Relaxed structures: ZnIn2O4

In ZnIn2O4, a fraction x of the Zn atoms was replaced by Cd. Every composition used one cell of 14 atoms with 2 of these sites, and the atoms and the lattice relaxed.

ZnIn2O4 (Fd-3m), relaxed in PBEsol (SIESTA):
{"group": "Fd-3m", "origin": 2, "cell": {"a": 8.974}, "sites": [["In", "16c", 0, 0, 0], ["O", "32e", 0.0054, 0.0054, 0.2446], ["Zn", "8b", 0.125, 0.125, 0.625]]}

ZnCdIn4O8 (F-43m), relaxed in PBEsol (SIESTA):
{"group": "F-43m", "cell": {"a": 9.12}, "sites": [["Cd", "4c", 0.25, 0.25, 0.25], ["In", "16e", 0.1254, 0.1254, 0.8746], ["O", "16e", 0.1126, 0.1126, 0.1126], ["O", "16e", 0.1309, 0.1309, 0.6309], ["Zn", "4b", 0, 0, 0.5]]}

CdIn2O4 (Fd-3m), relaxed in PBE (VASP):
{"group": "Fd-3m", "origin": 2, "cell": {"a": 9.332}, "sites": [["Cd", "8a", 0.125, 0.125, 0.125], ["In", "16d", 0, 0, 0.5], ["O", "32e", 0.0132, 0.0132, 0.7368]]}

CdIn2O4 (Fd-3m), relaxed in PBEsol (SIESTA):
{"group": "Fd-3m", "origin": 2, "cell": {"a": 9.255}, "sites": [["Cd", "8a", 0.125, 0.125, 0.125], ["In", "16d", 0, 0, 0.5], ["O", "32e", 0.0127, 0.0127, 0.7373]]}
